Orthorhombic PtIr3Ge2Si2 from first principles

This crystal was built from PtNi3Ge2Si2 (Amm2; itself made from NiSi by substitution) by replacing Ni by Ir.

Structure relaxed by PBE in a DFT program. Relaxed separately: the machine-learned potential MACE-MPA-0.

Computing times, on virtual CPUs of a shared Intel Xeon (Granite Rapids) server
Method | k-points | One run
PBE | 11×7×7 | 81 s on 2 CPUs
r2SCAN+rVV10 | 11×7×7 | 2.9 min on 1 CPU
MACE-MPA-0 | n/a | under 1 s on 1 CPU
One run is the wall time to compute the 8-atom cell from scratch, at fixed geometry with those k-points, plus any analysis of its bands, orbitals and charges, which differs between methods.

The density of states is a broadened average over interpolated bands, and can be 20% or more from the value at the Fermi level itself.

The crystal is orthorhombic (Amm2). Its primitive cell in POSCAR format:
PtIr3Ge2Si2
1.0
-3.7827 0 0
0 3.0112 -5.1896
0 -3.0112 -5.1896
Si Ir Ge Pt
2 3 2 1
Direct
0.5 0.1546 0.6765
0.5 0.6765 0.1546
0.5 0.9078 0.4121
0 0.8411 0.8411
0.5 0.4121 0.9078
0 0.0812 0.0812
0 0.584 0.584
0 0.3428 0.3428

Method | Formation energy (eV/atom) | Volume per atom (Å³) | Bulk modulus (GPa) | Density of states at E_F (states/eV per atom)
PBE | −0.316 | 14.78 | n/a | 0.51
MACE-MPA-0 | −0.351 | 14.53 | 185 | n/a

It has no band gap in PBE.

At 0 K, MACE-MPA-0 finds no imaginary vibration in a supercell of 64 atoms.